Computed properties of Sc4Te3Se (C2/m)

Sc4Te3Se was modelled from ScTe (P63/mmc) by replacing 25% of the Te by Se in an ordered pattern.

Method
r2SCAN: meta-GGA DFT (VASP), gave the structure
PBEsol: plane-wave DFT (VASP), relaxed for itself
PET-MAD-S 1.6: machine-learned potential, relaxed for itself

Computing times, on virtual CPUs of a shared Intel Xeon server
Method | k-points | One run
r2SCAN (VASP) | 8×8×8 | 14 min on 16 CPUs
PBEsol (VASP) | 8×8×8 | 5.8 min on 16 CPUs
PET-MAD-S 1.6 | n/a | under 1 s on 1 CPU
One run is the wall time to compute the 16-atom cell from scratch, at fixed geometry with those k-points, plus any analysis of its bands, orbitals and charges, which differs between methods.

The density of states is a broadened average over interpolated bands, and can be 20% or more from the value at the Fermi level itself.

Structure
The crystal is monoclinic (C2/m). Its primitive cell in extended XYZ format, in Å:
16
Lattice="-4.0295 0 0 0 7.0617 0.0148 -2.0147 -3.5591 -13.7013" pbc="T T T"
Sc -2.015 5.627 -5.084
Sc -4.029 2.596 -5.135
Sc -4.029 -2.124 -8.602
Sc -2.015 0.906 -8.552
Sc -4.029 -2.282 -11.924
Sc -2.015 1.056 -11.956
Sc -2.015 5.785 -1.762
Sc -4.029 2.446 -1.73
Te 0 0 0
Te -2.015 3.531 0.007
Te -2.015 3.484 -7.038
Te -4.029 0.018 -6.649
Te -4.029 2.327 -10.216
Te -2.015 1.175 -3.47
Se -2.015 -1.18 -10.308
Se -4.029 4.683 -3.379

Stability
At 0 K, PET-MAD-S 1.6 finds no imaginary vibration in a supercell of 32 atoms. Its r2SCAN energy of mixing from ScTe and ScSe in the P63/mmc structure is +36 meV/atom.

Properties
Property | r2SCAN | PBEsol | PET-MAD-S 1.6
Formation energy (eV/atom) | −1.424 | −1.301 | −1.438
Volume per atom (Å³) | 24.35 | 23.30 | 24.23
Bulk modulus (GPa) | n/a | n/a | 69
Density of states within 0.4 eV of E_F (states/eV per atom) | 0.68 | 0.67 | n/a

It has no band gap in r2SCAN, and the states at the Fermi level are mainly Sc d.